Crystal record: Ca2IrPtSn4 (Amm2)

Ca2IrPtSn4 was derived from Sr2IrPtSn4 (Amm2) by replacing Sr by Ca.

Method
We optimised the atoms and lattice with plane-wave r2SCAN in our DFT code, keeping the symmetry. For comparison we relaxed it with the hybrid HSE06 (our DFT code), PBEsol (our DFT code) and the hybrid HISS+SOC (our DFT code).

Computing times, on virtual CPUs of a shared AMD EPYC server
Method | k-points | One run
r2SCAN (our DFT code) | 5×9×9 | 2.7 min on 1 CPU
PBEsol (our DFT code) | 5×9×9 | 1.7 min on 1 CPU
r2SCAN+SOC (our DFT code) | 5×9×9 | 6.6 min on 8 CPUs
HSE06 (our DFT code) | 4×7×7 | 1.7 min on 6 CPUs
HISS+SOC (our DFT code) | 4×7×7 | 6.6 min on 16 CPUs
One run is the wall time to compute the 8-atom cell from scratch, at fixed geometry with those k-points, plus any analysis of its bands, orbitals and charges, which differs between methods.

HSE06 tends to make a metal's bands too wide and its moments too large, so a GGA is often nearer to measurement. HISS+SOC tends to make a metal's bands too wide and its moments too large, so a GGA is often nearer to measurement. HISS is a doubly range-separated hybrid on PBE, with exact exchange only at middle range. The density of states is a broadened average over interpolated bands, and can be 20% or more from the value at the Fermi level itself.

Structure
data_Ca2IrPtSn4
_symmetry_space_group_name_H-M 'Amm2'
_symmetry_Int_Tables_number 38
_cell_length_a 7.597
_cell_length_b 4.36
_cell_length_c 10.906
_cell_angle_alpha 90
_cell_angle_beta 90
_cell_angle_gamma 90
loop_
_atom_site_label
_atom_site_fract_x
_atom_site_fract_y
_atom_site_fract_z
Ca1 0 0 0.995
Ca2 0.5 0 0.1323
Sn1 0.201 0 0.7073
Sn2 0.2932 0 0.4199
Ir1 0 0 0.2727
Pt1 0.5 0 0.854

Properties
Property | r2SCAN | HSE06 | PBEsol | HISS+SOC
Formation energy (eV/atom) | −0.699 | −0.722 | −0.693 | n/a
Volume per atom (Å³) | 22.58 | 22.45 | 22.11 | 22.10
Bulk modulus (GPa) | 77 | n/a | 78 | n/a
Density of states within 0.4 eV of E_F (states/eV per atom) | 0.32 | 0.27 | 0.35 | 0.23
Shear modulus (GPa) | 39 | n/a | 38 | n/a
Debye temperature from elasticity (K) | 248 | n/a | 244 | n/a

It has no band gap in r2SCAN. It has none in HSE06 or HISS+SOC either. The machine-learned potential SevenNet-l3i5 disagrees on the shear modulus, giving 14 GPa. Local-orbital BLYP in the program SIESTA disagrees on the volume per atom, giving 24.90 Å³.

Stability
At 0 K, PBEsol finds no imaginary vibration at the zone centre.